Relaxed structures: CuGaOS

In CuGaOS, every Cu atom was replaced by Ag or Au. Each began in the structure of CuGaOS, and the atoms and the lattice relaxed within its symmetry.

CuGaOS (P21/c), relaxed in PBEsol (VASP):
{"group": "P2_1/c", "cell": {"a": 8.666, "b": 5.21, "c": 5.906, "beta": 94.05}, "sites": [["Cu", "4e", 0.0195, 0.2471, 0.5046], ["Ga", "4e", 0.3897, 0.0839, 0.3262], ["O", "4e", 0.4691, 0.195, 0.6184], ["S", "4e", 0.1425, 0.5126, 0.7633]]}

AuGaOS (P21/c), unstable to distortion according to a learned potential, relaxed in PBEsol (VASP):
{"group": "P2_1/c", "cell": {"a": 9.308, "b": 5.216, "c": 6.018, "beta": 90.61}, "sites": [["Au", "4e", 0.1417, 0.7367, 0.5096], ["Ga", "4e", 0.3975, 0.5833, 0.1637], ["O", "4e", 0.4697, 0.6911, 0.8782], ["S", "4e", 0.1758, 0.0827, 0.7491]]}
